Relaxed structures: La2ScPdO6

One point defect at a time was put into La2ScPdO6: O vacancy (3-fold site); H interstitial. The perfect cell has 30 atoms. Its lattice was held, and the atoms relaxed.

La2ScPdO6 (C2/m), relaxed in r2SCAN+rVV10:
{"group": "C2/m", "cell": {"a": 10.003, "b": 5.554, "c": 5.648, "beta": 123.36}, "sites": [["La", "4i", 0.2463, 0.5, 0.2311], ["O", "4i", 0.2374, 0.5, 0.6354], ["O", "8j", 0.0606, 0.2476, 0.8142], ["Pd", "2a", 0, 0, 0], ["Sc", "2d", 0, 0.5, 0.5]]}

A neutral O vacancy (3-fold site) in La2ScPdO6 (C2/m), 30-atom cell, relaxed in r2SCAN:
29
Lattice="-3.0719 0 4.7468 6.9714 0 4.6966 -5.0216 8.3582 0.0251" pbc="T T T"
Pd 0.041 0 0.202
O -1.308 1.291 0.93
La -3.216 5.324 1.11
Sc -1.477 2.74 2.407
O 0.465 2.356 2.814
O -4.557 6.002 2.84
La 0.091 0 3.671
La 0.225 5.76 3.664
O 2.995 1.338 3.802
O -1.732 4.303 3.767
O -2.027 7.021 3.827
O -1.901 1.424 4.029
Pd 1.931 2.79 4.659
Pd -3.09 5.568 4.684
O 0.916 4.31 5.526
O 0.628 1.428 5.631
O -4.106 4.048 5.551
O -4.394 6.931 5.656
O 0.642 7.068 5.652
La 3.631 0 5.763
La -1.266 3.034 5.832
O 3.524 2.838 6.549
O -1.497 5.521 6.574
Sc 0.447 0 7.085
Sc 0.473 5.618 7.128
O 2.28 0 7.648
La 2.174 2.598 8.385
O 0.218 4.056 8.489
O 0.049 6.934 8.75

A neutral O vacancy (3-fold site) in La2ScPdO6 (C2/m), 30-atom cell, relaxed in PBEsol:
29
Lattice="-3.0547 0 4.7189 6.9267 0 4.6653 -4.9907 8.2949 0.0268" pbc="T T T"
Pd 0.04 0 0.201
O -1.308 1.274 0.925
La -3.194 5.277 1.104
Sc -1.467 2.718 2.396
O 0.467 2.313 2.791
O -4.524 5.981 2.817
La 0.088 0 3.647
La 0.221 5.729 3.646
O -1.717 4.275 3.748
O 2.978 1.331 3.779
O -2.012 6.964 3.805
O -1.886 1.416 4.015
Pd 1.917 2.773 4.628
Pd -3.074 5.522 4.654
O -4.084 4.011 5.515
O 0.907 4.284 5.488
O 0.629 1.425 5.593
O -4.362 6.869 5.619
O 0.628 7.021 5.617
La 3.592 0 5.72
La -1.258 3.018 5.796
O 3.499 2.816 6.507
O -1.492 5.478 6.534
Sc 0.427 0 7.034
Sc 0.469 5.576 7.088
O 2.256 0 7.603
La 2.157 2.566 8.338
O 0.219 4.02 8.44
O 0.05 6.878 8.707

A neutral O vacancy (3-fold site) in La2ScPdO6 (C2/m), 30-atom cell, relaxed in r2SCAN+rVV10:
29
Lattice="-3.0709 0 4.7399 6.9319 0 4.6656 -5.0014 8.3317 0.0372" pbc="T T T"
Pd 0.049 0 0.207
O -1.297 1.284 0.935
La -3.207 5.307 1.117
Sc -1.477 2.731 2.403
O 0.459 2.358 2.814
O -4.542 5.974 2.851
La 0.215 5.743 3.646
La 0.095 0 3.65
O 2.96 1.332 3.778
O -1.739 4.291 3.751
O -2.041 7 3.815
O -1.903 1.42 4.018
Pd 1.91 2.784 4.64
Pd -3.091 5.548 4.678
O -4.098 4.031 5.547
O 0.904 4.301 5.51
O 0.618 1.425 5.618
O 0.633 7.048 5.638
La 3.598 0 5.745
O -4.383 6.906 5.655
La -1.277 3.024 5.82
O 3.49 2.814 6.508
O -1.512 5.518 6.545
Sc 0.42 0 7.061
Sc 0.453 5.601 7.106
O 2.253 0 7.637
La 2.145 2.589 8.349
O 0.191 4.041 8.454
O 0.028 6.911 8.721

A neutral H interstitial in La2ScPdO6 (C2/m), 30-atom cell, relaxed in r2SCAN:
31
Lattice="-3.0719 0 4.7468 6.9714 0 4.6966 -5.0216 8.3582 0.0251" pbc="T T T"
O -1.327 4.219 0.883
O -1.391 1.358 0.966
La -3.338 5.676 1.165
O -3.563 8.315 1.763
Sc -1.584 8.348 2.382
Sc -1.55 2.796 2.457
O 0.338 2.984 2.859
O -4.685 5.747 3.096
La 0.178 5.486 3.673
La -4.917 8.306 3.673
O -1.908 6.876 3.821
O 3.011 1.342 3.863
O -1.955 1.398 3.919
O 3.021 4.182 3.887
O -1.86 4.192 3.986
Pd 6.869 0.028 4.722
Pd 1.816 2.734 4.682
Pd -3.127 5.545 4.759
O 0.673 1.358 5.578
O -4.267 6.963 5.632
O 0.727 6.953 5.603
O 0.734 4.138 5.685
La -1.407 8.176 5.828
La -1.325 2.771 5.858
H 2.942 2.853 6.026
O -1.598 5.669 6.47
O 3.451 3.241 6.805
Sc 0.361 5.565 7.131
O 2.32 0.139 7.717
La 1.942 2.763 8.524
O -0.056 7.019 8.583

A neutral H interstitial in La2ScPdO6 (C2/m), 30-atom cell, relaxed in PBEsol:
31
Lattice="-3.0547 0 4.7189 6.9267 0 4.6653 -4.9907 8.2949 0.0268" pbc="T T T"
O -1.335 4.188 0.872
O -1.386 1.343 0.962
La -3.32 5.631 1.157
O -3.543 8.256 1.749
Sc -1.544 2.774 2.444
Sc -1.573 8.278 2.366
O 0.338 3.002 2.841
O -4.658 5.719 3.082
La 0.181 5.435 3.653
La -4.889 8.231 3.653
O 2.991 1.326 3.839
O -1.889 6.815 3.796
O -1.934 1.383 3.899
O 3 4.148 3.868
O -1.838 4.156 3.977
Pd 1.801 2.708 4.646
Pd 6.824 0.028 4.691
Pd -3.109 5.498 4.731
O 0.665 1.341 5.533
O -4.249 6.905 5.595
O 0.713 6.9 5.564
O 0.729 4.098 5.652
La -1.315 2.742 5.821
La -1.403 8.107 5.785
H 2.917 2.834 5.986
O -1.59 5.635 6.428
O 3.425 3.246 6.779
Sc 0.355 5.522 7.087
O 2.307 0.151 7.67
La 1.925 2.737 8.472
O -0.057 6.964 8.535

A neutral H interstitial in La2ScPdO6 (C2/m), 30-atom cell, relaxed in r2SCAN+rVV10:
31
Lattice="-3.0709 0 4.7399 6.9319 0 4.6656 -5.0014 8.3317 0.0372" pbc="T T T"
O -1.318 4.203 0.887
O -1.395 1.35 0.974
La -3.329 5.661 1.172
O -3.556 8.288 1.755
Sc -1.585 8.318 2.377
Sc -1.553 2.788 2.454
O 0.334 2.959 2.86
O -4.67 5.733 3.108
La 0.177 5.47 3.658
La -4.908 8.289 3.665
O 2.979 1.332 3.838
O -1.912 6.849 3.804
O -1.971 1.398 3.912
O 2.993 4.168 3.865
O -1.855 4.18 3.978
Pd 6.825 0.03 4.693
Pd 1.8 2.722 4.666
Pd -3.123 5.525 4.749
O 0.661 1.354 5.565
O -4.254 6.943 5.624
O 0.713 6.93 5.588
O 0.732 4.123 5.675
La -1.334 2.767 5.85
La -1.424 8.15 5.815
H 2.92 2.844 6.001
O -1.608 5.638 6.444
O 3.418 3.252 6.78
Sc 0.345 5.548 7.11
O 2.293 0.138 7.696
La 1.914 2.753 8.487
O -0.086 6.999 8.547
